Relaxed structures: CrP2

The outermost plane of Cr on both faces of a (100) film of CrP2 was replaced by Mo or W. The film has 12 atoms in its cell. They relaxed, at the in-plane lattice that an earlier step gave it.

A (100) film of CrP2, about 7 Å thick, relaxed in MS0 (VASP):
12
Lattice="7.0028 0 0 0 2.9723 0 0 0 18.6234" pbc="T T F"
P 4.409 1.486 6.607
P 0.385 0 6.73
Cr 2.726 0 6.968
Cr 6.238 1.486 8.144
P 1.609 1.486 8.273
P 4.385 0 8.625
P 6.596 0 9.998
P 2.369 1.486 10.35
Cr 4.743 1.486 10.48
Cr 1.252 0 11.655
P 3.593 0 11.893
P 6.572 1.486 12.017

A (100) film of CrP2, about 7 Å thick, with Mo for the outermost Cr, relaxed in MS0 (VASP):
12
Lattice="7.0028 0 0 0 2.9723 0 0 0 18.317" pbc="T T F"
P 4.606 1.486 6.311
P 0.282 0 6.57
Mo 2.75 0 6.652
P 1.602 1.486 8.118
Cr 6.267 1.486 8.052
P 4.422 0 8.396
P 6.559 0 9.921
P 2.376 1.486 10.199
Cr 4.714 1.486 10.265
Mo 1.228 0 11.665
P 3.696 0 11.747
P 6.375 1.486 12.006

A (100) film of CrP2, about 7 Å thick, with W for the outermost Cr, relaxed in MS0 (VASP):
12
Lattice="7.0028 0 0 0 2.9723 0 0 0 18.317" pbc="T T F"
P 4.594 1.486 6.251
P 0.286 0 6.543
W 2.748 0 6.67
Cr 6.265 1.486 8.04
P 1.582 1.486 8.129
P 4.426 0 8.408
P 6.554 0 9.909
P 2.396 1.486 10.188
Cr 4.716 1.486 10.277
W 1.229 0 11.647
P 3.691 0 11.774
P 6.387 1.486 12.066
